Crystal record: CsCdAs (C2/m)

CsCdAs was derived from CsZnAs (C2/m) by replacing Zn by Cd.

Method
r2SCAN: meta-GGA DFT (our DFT code), gave the structure
HSE06: hybrid DFT (our DFT code), at the r2SCAN geometry
PBEsol: plane-wave DFT (our DFT code), relaxed for itself
PET-MAD-S 1.6: machine-learned potential, relaxed for itself

Computing times, on virtual CPUs of a shared AMD EPYC server
Method | k-points | One run
r2SCAN (our DFT code) | 7×7×4 | 89 s on 1 CPU
PBEsol (our DFT code) | 7×7×4 | 47 s on 1 CPU
r2SCAN+D3(BJ) (our DFT code) | 7×7×4 | 34 s on 1 CPU
TASK (VASP) | 7×7×4 | not given
ωB97X (VASP) | 4×4×3 | not given
HSE06 (our DFT code) | 4×4×3 | 59 s on 2 CPUs
PET-MAD-S 1.6 | n/a | under 1 s on 1 CPU
One run is the wall time to compute the 6-atom cell from scratch, at fixed geometry with those k-points, plus any analysis of its bands, orbitals and charges, which differs between methods.

Structure
{"space_group": "C2/m (No. 12)", "abc_angstrom": [15, 4.531, 6.666], "angles": [90, 103.12, 90], "sites": [["Cd", "4i", 0.7811, 0, 0.137], ["As", "4i", 0.3711, 0, 0.2088], ["Cs", "4i", 0.0798, 0, 0.2949]]}

Properties
Band gap (eV): r2SCAN gives 1.02, HSE06 gives 1.21, PBEsol gives 0.66
Formation energy (eV/atom): r2SCAN gives −0.472, PBEsol gives −0.321, PET-MAD-S 1.6 gives −0.482
Volume per atom (Å³): r2SCAN gives 36.77, PBEsol gives 35.03, PET-MAD-S 1.6 gives 37.53
Bulk modulus (GPa): PBEsol gives 16, PET-MAD-S 1.6 gives 19
Harmonic-mean electron mass (m_e): r2SCAN gives 0.204, PBEsol gives 0.160
Shear modulus (GPa): PBEsol gives 8, PET-MAD-S 1.6 gives 10
Debye temperature from elasticity (K): PBEsol gives 130, PET-MAD-S 1.6 gives 145

In r2SCAN the gap is direct; the valence edge is mainly As p. ωB97X typically makes a semiconductor's gap 4.2 eV too wide. The hybrid ωB97X in the program VASP disagrees on the band gap, giving 4.77 eV. TASK in the program VASP disagrees on the band gap, giving 1.86 eV. Local-orbital PBEsol+D3 in the program SIESTA has no result, as its relaxation didn't settle in 14 steps.

Stability
At 0 K, r2SCAN finds no imaginary vibration at the zone centre.